Crystal record: ReMo2WB8 (Pm)

ReMo2WB8 was built from MoB2 (R-3m) by making a 2 + 2 superlattice of Mo and W (0001) planes, then rearranging the W and Mo atoms into a pattern of space group R3m, then replacing 50% of the W by Re in an ordered pattern.

How was it computed?
We optimised the atoms and lattice with plane-wave r2SCAN in VASP, keeping the symmetry. For comparison we relaxed it with PBEsol (GPAW).

Computing times, on virtual CPUs of a shared Intel Xeon server
Method | k-points | One run
r2SCAN (VASP) | 11×7×5 | not given
r2SCAN (GPAW) | 11×7×5 | 3.1 min on 8 CPUs
PBEsol (GPAW) | 11×7×5 | 2.3 min on 4 CPUs
LAK (VASP) | 11×7×5 | not given
TM (VASP) | 11×7×5 | not given
RPA@r2SCAN (VASP) | n/a | not given
One run is the wall time to compute the 12-atom cell from scratch, at fixed geometry with those k-points, plus any analysis of its bands, orbitals and charges, which differs between methods. The RPA's time for a cell covers about twenty starts of its program, on the primitive cell and several k-meshes, which count as one run.

The density of states is a broadened average over interpolated bands, and can be 20% or more from the value at the Fermi level itself.

Where are the atoms?
The crystal is monoclinic (Pm). Its primitive cell in extended XYZ format, in Å:
12
Lattice="-1.5036 -2.6043 0 4.5134 -2.6058 0.0014 -1.5028 0.8677 6.9473" pbc="T T T"
B -0.002 0.001 3.797
B 1.508 -2.607 3.793
B 3.007 -1.736 3.153
B 0.004 -1.738 3.146
B 0.005 -0.003 6.913
B 1.501 -2.603 6.905
B 3.012 -1.739 0.039
B -0.001 -1.736 0.039
Re 0.004 -0.002 1.61
W 1.504 -2.604 1.59
Mo 3.019 -1.743 5.376
Mo -0.007 -1.732 5.359

What does the calculation predict?
Property | r2SCAN | PBEsol
Formation energy (eV/atom) | −0.349 | −0.397
Volume per atom (Å³) | 9.07 | 8.95
Density of states within 0.4 eV of E_F (states/eV per atom) | 0.24 | 0.26

It has no band gap in r2SCAN, and the states at the Fermi level are mainly Mo d and Re d.

What is known of its stability?
At 0 K, the machine-learned potential PET-MAD-S 1.6 finds no imaginary vibration in a supercell of 48 atoms. Its r2SCAN energy of mixing from MoWB4 and ReMoB4 in the R3m structure is −7 meV/atom. The RPA's numerical error is about 5 meV per atom in a crystal with a clear gap and 15 in one without, or at times three times that, so it doesn't resolve smaller differences. Between two structures, the frozen 4f shell of W or Re can add up to 5 meV per atom for each 1% by which their volumes differ. In RPA@r2SCAN (VASP), at the r2SCAN geometry, this crystal's formation energy from the elements is −0.328 eV/atom, and its energy of mixing from MoWB4 and ReMoB4 in the R3m structure is −3.3 meV/atom.